Relaxed structures: TiPtGe

Biaxial strain was applied to TiPtGe in the (110) plane. Positive strain is tensile. The atoms and the rest of the lattice relaxed, so that the only stress is the imposed one.

TiPtGe (F-43m), relaxed in WC (GPAW):
{"group": "F-43m", "cell": {"a": 5.929}, "sites": [["Ge", "4b", 0, 0, 0.5], ["Pt", "4d", 0.25, 0.25, 0.75], ["Ti", "4a", 0, 0, 0]]}

TiPtGe (F-43m), relaxed in MS2 (VASP):
{"group": "F-43m", "cell": {"a": 5.928}, "sites": [["Ge", "4b", 0, 0, 0.5], ["Pt", "4c", 0.25, 0.25, 0.25], ["Ti", "4a", 0, 0, 0]]}

TiPtGe (F-43m), -1.2% biaxial strain in the (110) plane, relaxed in HSE06 (our DFT code):
{"group": "Imm2", "cell": {"a": 4.143, "b": 4.234, "c": 5.859}, "sites": [["Ge", "2a", 0, 0, 0.4974], ["Pt", "2b", 0, 0.5, 0.2502], ["Ti", "2a", 0, 0, 0.0024]]}

TiPtGe (F-43m), -1.2% biaxial strain in the (110) plane, relaxed in PBEsol (Quantum ESPRESSO):
{"group": "Imm2", "cell": {"a": 4.132, "b": 4.226, "c": 5.844}, "sites": [["Ge", "2a", 0, 0, 0.4972], ["Pt", "2b", 0, 0.5, 0.2502], ["Ti", "2a", 0, 0, 0.0026]]}

TiPtGe (F-43m), -1.2% biaxial strain in the (110) plane, relaxed in r2SCAN (our DFT code):
{"group": "Imm2", "cell": {"a": 4.155, "b": 4.248, "c": 5.876}, "sites": [["Ge", "2a", 0, 0, 0.4974], ["Pt", "2b", 0, 0.5, 0.2502], ["Ti", "2a", 0, 0, 0.0025]]}

TiPtGe (F-43m), +1.2% biaxial strain in the (110) plane, relaxed in HSE06 (our DFT code):
{"group": "Imm2", "cell": {"a": 4.151, "b": 4.243, "c": 6.001}, "sites": [["Ge", "2a", 0, 0, 0.5026], ["Pt", "2b", 0, 0.5, 0.7498], ["Ti", "2a", 0, 0, 0.9976]]}

TiPtGe (F-43m), +1.2% biaxial strain in the (110) plane, relaxed in PBEsol (Quantum ESPRESSO):
{"group": "Imm2", "cell": {"a": 4.137, "b": 4.232, "c": 5.986}, "sites": [["Ge", "2a", 0, 0, 0.4971], ["Pt", "2b", 0, 0.5, 0.2502], ["Ti", "2a", 0, 0, 0.0027]]}

TiPtGe (F-43m), +1.2% biaxial strain in the (110) plane, relaxed in r2SCAN (our DFT code):
{"group": "Imm2", "cell": {"a": 4.162, "b": 4.256, "c": 6.019}, "sites": [["Ge", "2a", 0, 0, 0.5027], ["Pt", "2b", 0, 0.5, 0.7498], ["Ti", "2a", 0, 0, 0.9975]]}

TiPtGe (F-43m), +1.2% biaxial strain in the (110) plane, relaxed in MS2 (VASP):
{"group": "Imm2", "cell": {"a": 4.141, "b": 4.242, "c": 5.999}, "sites": [["Ge", "2a", 0, 0, 0.4966], ["Pt", "2b", 0, 0.5, 0.2499], ["Ti", "2a", 0, 0, 0.0035]]}

TiPtGe (F-43m), +2.4% biaxial strain in the (110) plane, relaxed in HSE06 (our DFT code):
{"group": "Imm2", "cell": {"a": 4.108, "b": 4.294, "c": 6.072}, "sites": [["Ge", "2a", 0, 0, 0.5052], ["Pt", "2b", 0, 0.5, 0.7495], ["Ti", "2a", 0, 0, 0.9952]]}

TiPtGe (F-43m), +2.4% biaxial strain in the (110) plane, relaxed in PBEsol (Quantum ESPRESSO):
{"group": "Imm2", "cell": {"a": 4.092, "b": 4.283, "c": 6.057}, "sites": [["Ge", "2a", 0, 0, 0.5058], ["Pt", "2b", 0, 0.5, 0.7496], ["Ti", "2a", 0, 0, 0.9945]]}

TiPtGe (F-43m), +2.4% biaxial strain in the (110) plane, relaxed in r2SCAN (our DFT code):
{"group": "Imm2", "cell": {"a": 4.118, "b": 4.306, "c": 6.09}, "sites": [["Ge", "2a", 0, 0, 0.5053], ["Pt", "2b", 0, 0.5, 0.7497], ["Ti", "2a", 0, 0, 0.995]]}

TiPtGe (F-43m), +2.4% biaxial strain in the (110) plane, relaxed in WC (GPAW):
{"group": "Imm2", "cell": {"a": 4.101, "b": 4.293, "c": 6.071}, "sites": [["Ge", "2a", 0, 0, 0.5059], ["Pt", "2b", 0, 0.5, 0.7497], ["Ti", "2a", 0, 0, 0.9945]]}

TiPtGe (F-43m), +2.4% biaxial strain in the (110) plane, relaxed in MS2 (VASP):
{"group": "Imm2", "cell": {"a": 4.097, "b": 4.292, "c": 6.07}, "sites": [["Ge", "2a", 0, 0, 0.4941], ["Pt", "2b", 0, 0.5, 0.2501], ["Ti", "2a", 0, 0, 0.0057]]}

TiPtGe (F-43m), +2.4% biaxial strain in the (110) plane, other dimensions held, relaxed in HSE06 (our DFT code):
{"group": "Imm2", "cell": {"a": 4.193, "b": 4.294, "c": 6.072}, "sites": [["Ge", "2a", 0, 0, 0.5026], ["Pt", "2b", 0, 0.5, 0.7498], ["Ti", "2a", 0, 0, 0.9976]]}

TiPtGe (F-43m), +2.4% biaxial strain in the (110) plane, other dimensions held, relaxed in PBEsol (Quantum ESPRESSO):
{"group": "Imm2", "cell": {"a": 4.182, "b": 4.283, "c": 6.057}, "sites": [["Ge", "2a", 0, 0, 0.5028], ["Pt", "2b", 0, 0.5, 0.7498], ["Ti", "2a", 0, 0, 0.9974]]}

TiPtGe (F-43m), +2.4% biaxial strain in the (110) plane, other dimensions held, relaxed in r2SCAN (our DFT code):
{"group": "Imm2", "cell": {"a": 4.205, "b": 4.306, "c": 6.09}, "sites": [["Ge", "2a", 0, 0, 0.5026], ["Pt", "2b", 0, 0.5, 0.7498], ["Ti", "2a", 0, 0, 0.9976]]}

TiPtGe (F-43m), +2.4% biaxial strain in the (110) plane, other dimensions held, relaxed in MS2 (VASP):
{"group": "Imm2", "cell": {"a": 4.192, "b": 4.292, "c": 6.07}, "sites": [["Ge", "2a", 0, 0, 0.4969], ["Pt", "2b", 0, 0.5, 0.2499], ["Ti", "2a", 0, 0, 0.0031]]}
